Orthorhombic TaWAu8 from first principles

TaWAu8 was derived from TaAu4 (I4/mmm) by replacing 50% of the Ta by Nb in an ordered pattern, then replacing Nb by W.

Structure relaxed by r2SCAN in our DFT code. Relaxed separately: PBEsol (our DFT code), the machine-learned potential PET-OMAD-S and the hybrid HISS (our DFT code).

Computing times, on virtual CPUs of a shared AMD EPYC server
Method | k-points | One run
r2SCAN (our DFT code) | 8×8×8 | 1.7 min on 2 CPUs
r2SCAN (VASP) | 8×8×8 | not given
PBEsol (our DFT code) | 8×8×8 | 1.8 min on 1 CPU
r2SCAN+SOC (our DFT code) | 8×8×8 | 98 s on 4 CPUs
HSE06 (our DFT code) | 8×8×8 | 53 s on 16 CPUs
HISS (our DFT code) | 8×8×8 | 70 s on 16 CPUs
PET-OMAD-S | n/a | under 1 s on 1 CPU
One run is the wall time to compute the 10-atom cell from scratch, at fixed geometry with those k-points, plus any analysis of its bands, orbitals and charges, which differs between methods.

HISS tends to make a metal's bands too wide and its moments too large, so a GGA is often nearer to measurement. HISS is a doubly range-separated hybrid on PBE, with exact exchange only at middle range. The density of states is a broadened average over interpolated bands, and can be 20% or more from the value at the Fermi level itself.

The crystal is orthorhombic, Cmmm (No. 65), with a = 4.073 Å, b = 20.757 Å, c = 4.076 Å. Its sites are W 2a (0, 0, 0); Ta 2c (0, 1/2, 1/2); Au 4i (0, 0.1982, 0), 4j (0, 0.3007, 1/2), 4i (0, 0.4043, 0), 4j (0, 0.0955, 1/2).

Property | r2SCAN | PBEsol | PET-OMAD-S | HISS
Formation energy (eV/atom) | 0.052 | 0.021 | 0.013 | n/a
Volume per atom (Å³) | 17.23 | 16.79 | 16.71 | 17.11
Bulk modulus (GPa) | n/a | 195 | 183 | n/a
Density of states at E_F (states/eV per atom) | 0.41 | 0.44 | n/a | 0.33
Shear modulus (GPa) | n/a | 49 | 34 | n/a
Debye temperature from elasticity (K) | n/a | 210 | 176 | n/a
Highest phonon at Γ (cm⁻¹) | 169 | 172 | 171 | n/a

It has no band gap in r2SCAN. It has none in HSE06 or HISS either.

At 0 K, r2SCAN finds no imaginary vibration at the zone centre. In r2SCAN it is unstable against its elements.